Relaxed structures: LuVO4

In LuVO4, one Lu atom in 4 was replaced by Gd, Dy or Ta. All runs used one cell of 24 atoms, in which the atoms and the lattice relaxed.

LuVO4 (I41/a), relaxed in HSEsol (our DFT code):
{"group": "I4_1/a", "origin": 2, "cell": {"a": 4.93, "c": 10.919}, "sites": [["Lu", "4a", 0, 0.25, 0.125], ["O", "16f", 0.1484, 0.4949, 0.294], ["V", "4b", 0, 0.25, 0.625]]}

Gd substituting for Lu in LuVO4 (I41/a), 1 in 4, spin-polarized, relaxed in PBEsol (our DFT code):
24
Lattice="3.518 -5.5137 -0.0271 3.518 5.5137 -0.0271 0.0566 0 7.0387" pbc="T T T"
O 4.745 -0.503 0.515
O 4.035 2.31 0.465
Gd 6.164 1.377 0.832
V 2.646 1.378 0.86
O 4.774 -3.204 1.227
O 0.546 -0.503 1.204
O 2.336 -2.264 2.283
O 3.054 0.499 2.292
V 0.902 -1.377 2.648
Lu 4.42 -1.379 2.621
O 5.809 0.443 2.961
O 2.998 3.247 3.015
O 4.106 -3.253 3.982
O 1.305 -0.48 4.063
V 2.674 -4.136 4.379
Lu 2.674 1.379 4.379
O 4.043 -0.48 4.695
O 4.76 2.261 4.749
O 6.575 0.443 5.743
O 2.35 3.247 5.743
V 4.446 -1.377 6.11
Lu 4.446 4.135 6.11
O 3.012 -2.264 6.474
O 2.294 0.499 6.466

Gd substituting for Lu in LuVO4 (I41/a), 1 in 4, spin-polarized, relaxed in r2SCAN (VASP):
24
Lattice="3.5387 -5.5479 -0.0266 3.5387 5.5479 -0.0266 0.0584 0 7.0833" pbc="T T T"
O 4.773 -0.51 0.516
O 4.054 2.32 0.468
Gd 2.661 -4.162 0.865
V 2.661 1.386 0.865
O 4.807 -3.228 1.237
O 0.55 -0.51 1.215
O 2.344 -2.275 2.299
O 3.071 0.505 2.302
Lu 4.447 -1.388 2.643
V 0.908 -1.384 2.663
O 5.845 0.45 2.985
O 3.023 3.27 3.033
O 4.125 -3.276 4.009
O 1.311 -0.484 4.082
Lu 2.691 1.388 4.407
V 6.229 1.384 4.381
O 4.07 -0.484 4.732
O 4.795 2.272 4.778
O 6.613 0.45 5.777
O 2.358 3.27 5.781
Lu 4.473 4.159 6.145
V 4.473 -1.384 6.152
O 3.037 -2.275 6.515
O 2.31 0.505 6.513

Gd substituting for Lu in LuVO4 (I41/a), 1 in 4, spin-polarized, relaxed in HSEsol (our DFT code):
24
Lattice="3.5015 -5.5042 -0.0271 3.5015 5.5042 -0.0271 0.0561 0 7.0051" pbc="T T T"
O 4.727 -0.51 0.497
O 4.004 2.297 0.459
Gd 6.135 1.375 0.828
V 2.633 1.378 0.855
O 4.764 -3.207 1.224
O 0.539 -0.51 1.214
O 2.31 -2.253 2.269
O 3.041 0.505 2.265
V 0.898 -1.375 2.635
Lu 4.399 -1.376 2.608
O 5.779 0.452 2.959
O 2.999 3.248 3.001
O 4.071 -3.255 3.961
O 1.299 -0.485 4.029
V 6.163 1.374 4.331
Lu 2.661 1.377 4.358
O 4.023 -0.485 4.687
O 4.752 2.25 4.728
O 6.547 0.452 5.703
O 2.323 3.248 5.714
V 4.424 -1.375 6.081
Lu 4.424 4.128 6.081
O 3.012 -2.253 6.447
O 2.282 0.505 6.451

Dy substituting for Lu in LuVO4 (I41/a), 1 in 4, spin-polarized, relaxed in r2SCAN (VASP):
24
Lattice="3.5319 -5.528 -0.0255 3.5319 5.528 -0.0255 0.0602 0 7.0702" pbc="T T T"
O 4.774 -0.497 0.519
O 4.061 2.302 0.469
Dy 2.656 -4.146 0.865
V 2.656 1.381 0.865
O 4.784 -3.226 1.234
O 0.539 -0.497 1.21
O 2.337 -2.274 2.28
O 3.058 0.496 2.299
Lu 4.438 -1.383 2.633
V 0.906 -1.378 2.652
O 5.839 0.456 2.967
O 3.014 3.254 3.019
O 4.118 -3.257 4.009
O 1.305 -0.482 4.075
Lu 2.687 1.383 4.4
V 6.218 1.379 4.374
O 4.069 -0.482 4.724
O 4.787 2.271 4.765
O 6.598 0.456 5.781
O 2.359 3.254 5.78
V 4.467 -1.378 6.148
Lu 0.935 -1.383 6.166
O 3.036 -2.274 6.519
O 2.315 0.496 6.501

Ta substituting for Lu in LuVO4 (I41/a), 1 in 4, spin-polarized, relaxed in HSEsol (our DFT code):
24
Lattice="3.3709 -5.3449 0.0208 3.3709 5.3449 0.0208 0.151 0 7.0684" pbc="T T T"
O 4.103 2.072 0.541
O 4.586 -0.411 0.649
V 2.547 1.143 0.899
Ta 5.918 1.334 0.92
O 0.508 -0.411 1.149
O 4.362 -3.272 1.278
O 2.228 -2.204 2.213
O 2.792 0.362 2.448
V 0.908 -1.226 2.629
Lu 4.257 -1.366 2.674
O 5.598 0.608 2.734
O 2.942 3.14 2.918
O 3.987 -3.102 4.063
O 1.045 -0.4 4.143
Lu 2.623 1.363 4.433
V 5.993 1.214 4.454
O 4.2 -0.4 4.724
O 4.629 2.243 4.825
O 2.303 3.14 5.948
V 4.337 -1.226 6.237
O 6.389 0.608 6.175
Lu 4.359 3.978 6.213
O 2.453 0.362 6.419
O 3.017 -2.204 6.654
